Relaxed structures: LiMn2Se4

One point defect at a time was put into LiMn2Se4: Li vacancy; Li-on-Mn antisite. The perfect cell has 28 atoms. Its lattice was held, and the atoms relaxed.

LiMn2Se4 (I41/amd), spin-polarized, relaxed in PBE (VASP):
{"group": "I4_1/amd", "origin": 2, "cell": {"a": 7.478, "c": 10.576}, "sites": [["Li", "4a", 0, 0.25, 0.875], ["Mn", "8d", 0, 0, 0.5], ["Se", "16h", 0, 0.0214, 0.2605]]}

A neutral Li vacancy in LiMn2Se4 (I41/amd), 28-atom cell, spin-polarized, relaxed in PBE (VASP):
{"group": "P-4m2", "cell": {"a": 7.478, "c": 10.576}, "sites": [["Li", "1c", 0.5, 0.5, 0.5], ["Li", "2g", 0, 0.5, 0.2483], ["Mn", "4j", 0, 0.2493, 0.6292], ["Mn", "4k", 0.2441, 0.5, 0.876], ["Se", "4j", 0, 0.229, 0.387], ["Se", "4j", 0, 0.2679, 0.8687], ["Se", "4k", 0.2273, 0.5, 0.6385], ["Se", "4k", 0.2744, 0.5, 0.1142]]}

A neutral Li-on-Mn antisite in LiMn2Se4 (I41/amd), 28-atom cell, spin-polarized, relaxed in PBE (VASP):
{"group": "P2/m", "cell": {"a": 7.478, "b": 7.478, "c": 10.576, "beta": 90.0}, "sites": [["Li", "1a", 0, 0, 0], ["Li", "2m", 0.2409, 0, 0.379], ["Li", "2n", 0.2562, 0.5, 0.1163], ["Mn", "1d", 0.5, 0, 0], ["Mn", "1f", 0, 0.5, 0.5], ["Mn", "1h", 0.5, 0.5, 0.5], ["Mn", "4o", 0.2547, 0.2478, 0.7507], ["Se", "2m", 0.0395, 0, 0.7424], ["Se", "2m", 0.4835, 0, 0.7614], ["Se", "2n", 0.0266, 0.5, 0.74], ["Se", "2n", 0.4802, 0.5, 0.7351], ["Se", "4o", 0.2549, 0.2756, 0.5115], ["Se", "4o", 0.2627, 0.2322, 0.9808]]}
